Relaxed structures: Nb3B4

In Nb3B4, one Nb atom in 15 (12-fold site) was replaced by Na or Ag. All runs used one cell of 35 atoms, in which the atoms and the lattice relaxed.

Nb3B4 (C2/m), relaxed in r2SCAN+D3(BJ)-ATM:
{"group": "C2/m", "cell": {"a": 4.549, "b": 14.064, "c": 3.138, "beta": 133.6}, "sites": [["B", "4g", 0, 0.4358, 0], ["B", "4h", 0, 0.3677, 0.5], ["Nb", "2a", 0, 0, 0], ["Nb", "4h", 0, 0.1849, 0.5]]}

Nb3B4 (started in C2/m), relaxed in HSE12s:
{"group": "Immm", "cell": {"a": 3.132, "b": 3.281, "c": 14.002}, "sites": [["B", "4i", 0, 0, 0.4357], ["B", "4j", 0, 0.5, 0.1328], ["Nb", "2a", 0, 0, 0], ["Nb", "4j", 0, 0.5, 0.3152]]}

Na substituting for Nb (12-fold site) in Nb3B4 (C2/m), 1 in 15, relaxed in r2SCAN:
{"group": "C2/m", "cell": {"a": 9.974, "b": 14.074, "c": 7.099, "beta": 132.53}, "sites": [["B", "4g", 0, 0.4355, 0], ["B", "4h", 0, 0.1312, 0.5], ["B", "8j", 0.099, 0.3675, 0.8978], ["B", "8j", 0.1004, 0.0636, 0.4012], ["B", "8j", 0.1983, 0.4362, 0.797], ["B", "8j", 0.201, 0.1317, 0.302], ["Na", "2a", 0, 0, 0], ["Nb", "4h", 0, 0.3141, 0.5], ["Nb", "4i", 0.0993, 0.5, 0.3967], ["Nb", "4i", 0.2005, 0, 0.8043], ["Nb", "8j", 0.0996, 0.1842, 0.9008], ["Nb", "8j", 0.2011, 0.3147, 0.2995]]}

Na substituting for Nb (12-fold site) in Nb3B4 (C2/m), 1 in 15, relaxed in PBEsol:
{"group": "C2/m", "cell": {"a": 9.932, "b": 14.009, "c": 7.066, "beta": 132.7}, "sites": [["B", "4g", 0, 0.4355, 0], ["B", "4h", 0, 0.1315, 0.5], ["B", "8j", 0.0992, 0.3673, 0.8981], ["B", "8j", 0.1006, 0.0638, 0.4016], ["B", "8j", 0.1981, 0.436, 0.7969], ["B", "8j", 0.2012, 0.1322, 0.3023], ["Na", "2a", 0, 0, 0], ["Nb", "4h", 0, 0.3139, 0.5], ["Nb", "4i", 0.0993, 0.5, 0.397], ["Nb", "4i", 0.2004, 0, 0.8037], ["Nb", "8j", 0.0996, 0.1844, 0.9007], ["Nb", "8j", 0.201, 0.3145, 0.2995]]}

Na substituting for Nb (12-fold site) in Nb3B4 (C2/m), 1 in 15, relaxed in r2SCAN+D3(BJ)-ATM:
{"group": "C2/m", "cell": {"a": 9.951, "b": 14.043, "c": 7.082, "beta": 132.56}, "sites": [["B", "4g", 0, 0.4355, 0], ["B", "4h", 0, 0.1312, 0.5], ["B", "8j", 0.0991, 0.3675, 0.8978], ["B", "8j", 0.1004, 0.0636, 0.4011], ["B", "8j", 0.1984, 0.4362, 0.7971], ["B", "8j", 0.201, 0.1317, 0.302], ["Na", "2a", 0, 0, 0], ["Nb", "4h", 0, 0.314, 0.5], ["Nb", "4i", 0.0992, 0.5, 0.3968], ["Nb", "4i", 0.2005, 0, 0.8043], ["Nb", "8j", 0.0996, 0.1842, 0.9008], ["Nb", "8j", 0.2011, 0.3146, 0.2996]]}

Na substituting for Nb (12-fold site) in Nb3B4 (C2/m), 1 in 15, relaxed in HSE06:
{"group": "C2/m", "cell": {"a": 9.941, "b": 14.013, "c": 7.073, "beta": 132.65}, "sites": [["B", "4g", 0, 0.4355, 0], ["B", "4h", 0, 0.1316, 0.5], ["B", "8j", 0.099, 0.3671, 0.8977], ["B", "8j", 0.1004, 0.0637, 0.4012], ["B", "8j", 0.1982, 0.4361, 0.797], ["B", "8j", 0.2009, 0.1322, 0.3019], ["Na", "2a", 0, 0, 0], ["Nb", "4h", 0, 0.314, 0.5], ["Nb", "4i", 0.0993, 0.5, 0.3967], ["Nb", "4i", 0.2005, 0, 0.8045], ["Nb", "8j", 0.0995, 0.1842, 0.9007], ["Nb", "8j", 0.2011, 0.3146, 0.2995]]}

Na substituting for Nb (12-fold site) in Nb3B4 (C2/m), 1 in 15, relaxed in HSE12s:
{"group": "C2/m", "cell": {"a": 9.926, "b": 13.992, "c": 7.064, "beta": 132.63}, "sites": [["B", "4g", 0, 0.4355, 0], ["B", "4h", 0, 0.1316, 0.5], ["B", "8j", 0.099, 0.3671, 0.8977], ["B", "8j", 0.1003, 0.0637, 0.4012], ["B", "8j", 0.1983, 0.4361, 0.797], ["B", "8j", 0.2008, 0.1322, 0.3018], ["Na", "2a", 0, 0, 0], ["Nb", "4h", 0, 0.3141, 0.5], ["Nb", "4i", 0.0993, 0.5, 0.3967], ["Nb", "4i", 0.2004, 0, 0.8044], ["Nb", "8j", 0.0995, 0.1842, 0.9008], ["Nb", "8j", 0.2011, 0.3147, 0.2995]]}

Ag substituting for Nb (12-fold site) in Nb3B4 (C2/m), 1 in 15, relaxed in r2SCAN:
{"group": "C2/m", "cell": {"a": 9.99, "b": 14.063, "c": 7.11, "beta": 132.42}, "sites": [["Ag", "2a", 0, 0, 0], ["B", "4g", 0, 0.4352, 0], ["B", "4h", 0, 0.1318, 0.5], ["B", "8j", 0.0989, 0.3667, 0.898], ["B", "8j", 0.1024, 0.0639, 0.4069], ["B", "8j", 0.1946, 0.4357, 0.7931], ["B", "8j", 0.2038, 0.1336, 0.3067], ["Nb", "4h", 0, 0.314, 0.5], ["Nb", "4i", 0.0963, 0.5, 0.3916], ["Nb", "4i", 0.2015, 0, 0.8062], ["Nb", "8j", 0.0995, 0.1837, 0.9014], ["Nb", "8j", 0.2013, 0.3147, 0.2992]]}

Ag substituting for Nb (12-fold site) in Nb3B4 (C2/m), 1 in 15, relaxed in PBEsol:
{"group": "C2/m", "cell": {"a": 9.945, "b": 13.997, "c": 7.075, "beta": 132.58}, "sites": [["Ag", "2a", 0, 0, 0], ["B", "4g", 0, 0.4352, 0], ["B", "4h", 0, 0.1321, 0.5], ["B", "8j", 0.099, 0.3665, 0.8983], ["B", "8j", 0.1024, 0.0641, 0.4066], ["B", "8j", 0.1948, 0.4355, 0.7934], ["B", "8j", 0.2039, 0.134, 0.3067], ["Nb", "4h", 0, 0.3139, 0.5], ["Nb", "4i", 0.0964, 0.5, 0.3921], ["Nb", "4i", 0.2013, 0, 0.8053], ["Nb", "8j", 0.0995, 0.1839, 0.9013], ["Nb", "8j", 0.2012, 0.3145, 0.2994]]}

Ag substituting for Nb (12-fold site) in Nb3B4 (C2/m), 1 in 15, relaxed in r2SCAN+D3(BJ)-ATM:
{"group": "C2/m", "cell": {"a": 9.966, "b": 14.033, "c": 7.093, "beta": 132.44}, "sites": [["Ag", "2a", 0, 0, 0], ["B", "4g", 0, 0.4352, 0], ["B", "4h", 0, 0.1318, 0.5], ["B", "8j", 0.0989, 0.3667, 0.8979], ["B", "8j", 0.1024, 0.064, 0.4068], ["B", "8j", 0.1947, 0.4356, 0.7932], ["B", "8j", 0.2038, 0.1336, 0.3067], ["Nb", "4h", 0, 0.3139, 0.5], ["Nb", "4i", 0.0962, 0.5, 0.3916], ["Nb", "4i", 0.2015, 0, 0.8062], ["Nb", "8j", 0.0995, 0.1837, 0.9015], ["Nb", "8j", 0.2013, 0.3147, 0.2992]]}

Ag substituting for Nb (12-fold site) in Nb3B4 (C2/m), 1 in 15, relaxed in HSE06:
{"group": "C2/m", "cell": {"a": 9.958, "b": 14.005, "c": 7.085, "beta": 132.54}, "sites": [["Ag", "2a", 0, 0, 0], ["B", "4g", 0, 0.4352, 0], ["B", "4h", 0, 0.1322, 0.5], ["B", "8j", 0.0988, 0.3663, 0.8979], ["B", "8j", 0.1024, 0.064, 0.4071], ["B", "8j", 0.1944, 0.4356, 0.793], ["B", "8j", 0.2038, 0.1341, 0.3068], ["Nb", "4h", 0, 0.3139, 0.5], ["Nb", "4i", 0.0963, 0.5, 0.3916], ["Nb", "4i", 0.2013, 0, 0.8063], ["Nb", "8j", 0.0995, 0.1838, 0.9014], ["Nb", "8j", 0.2014, 0.3147, 0.2993]]}

Ag substituting for Nb (12-fold site) in Nb3B4 (C2/m), 1 in 15, relaxed in HSE12s:
{"group": "C2/m", "cell": {"a": 9.945, "b": 13.984, "c": 7.077, "beta": 132.51}, "sites": [["Ag", "2a", 0, 0, 0], ["B", "4g", 0, 0.4352, 0], ["B", "4h", 0, 0.1323, 0.5], ["B", "8j", 0.0988, 0.3663, 0.8979], ["B", "8j", 0.1024, 0.064, 0.4072], ["B", "8j", 0.1943, 0.4356, 0.793], ["B", "8j", 0.2039, 0.1342, 0.3068], ["Nb", "4h", 0, 0.314, 0.5], ["Nb", "4i", 0.0963, 0.5, 0.3916], ["Nb", "4i", 0.2013, 0, 0.8062], ["Nb", "8j", 0.0995, 0.1837, 0.9015], ["Nb", "8j", 0.2013, 0.3148, 0.2992]]}
